Orthorhombic TiCuGaAl from first principles

TiCuGaAl was derived from HfCuGaAl (Pmmm) by replacing Hf by Ti.

Method
Structure relaxed by r2SCAN in our DFT code. Relaxed separately: the hybrid HSE06 (our DFT code).

Computing times, on virtual CPUs of a shared AMD EPYC server
Method | k-points | One run
r2SCAN (our DFT code) | 10×9×9 | 38 s on 1 CPU
SCAN (GPAW) | 10×9×9 | not given
HSE12s (our DFT code) | 8×7×7 | 52 s on 2 CPUs
HSE06 (our DFT code) | 8×7×7 | 44 s on 2 CPUs
One run is the wall time to compute the 4-atom cell from scratch, at fixed geometry with those k-points, plus any analysis of its bands, orbitals and charges, which differs between methods.

The plasma energy is the unscreened one, from the bands' slopes on the Fermi surface, which was sampled on a fine grid of its own, and not on the k-mesh. It is not the plasmon's energy, which is shifted by transitions between bands. Among metals that have been measured, Drude fits to optical data mostly come within 10% of such values for simple and noble metals. They are up to about 40% lower for transition metals and their compounds, and lower still for strongly correlated ones. The mean over directions is a root mean square. The resistivity is only the part that phonons cause in a perfect, ordered crystal, by the Boltzmann equation with harmonic phonons and no thermal expansion. In tests, half of 74 compounds measured 1.1 to 2 times r2SCAN's value, or 1.2 to 2.1 times PBEsol's, in part from their defects. A quarter measured more, carbides often several times as much, and a few about a third less than was computed. The mean over directions is the inverse of the mean conductivity, and is near a polycrystal's value. HSE06 tends to make a metal's bands too wide and its moments too large, so a GGA is often nearer to measurement.

Properties
Property | r2SCAN | HSE06
Formation energy (eV/atom) | −0.420 | −0.411
Volume per atom (Å³) | 14.30 | 14.48
Resistivity from phonons at 300 K (mean over directions), in μΩ cm | 11.8 | n/a
Drude plasma energy (mean over directions), in eV | 4.70 | n/a

It has no band gap in r2SCAN, and the states at the Fermi level are mainly Ti d. It has none in HSE12s or HSE06 either.

Stability
At 0 K, r2SCAN finds no imaginary vibration in a supercell of 108 atoms.

Structure
data_TiCuGaAl
_symmetry_space_group_name_H-M 'Pmmm'
_symmetry_Int_Tables_number 47
_cell_length_a 3.763
_cell_length_b 3.849
_cell_length_c 3.95
_cell_angle_alpha 90
_cell_angle_beta 90
_cell_angle_gamma 90
loop_
_atom_site_label
_atom_site_fract_x
_atom_site_fract_y
_atom_site_fract_z
Al1 0.5 0 0.5
Cu1 0 0.5 0.5
Ga1 0.5 0.5 0
Ti1 0 0 0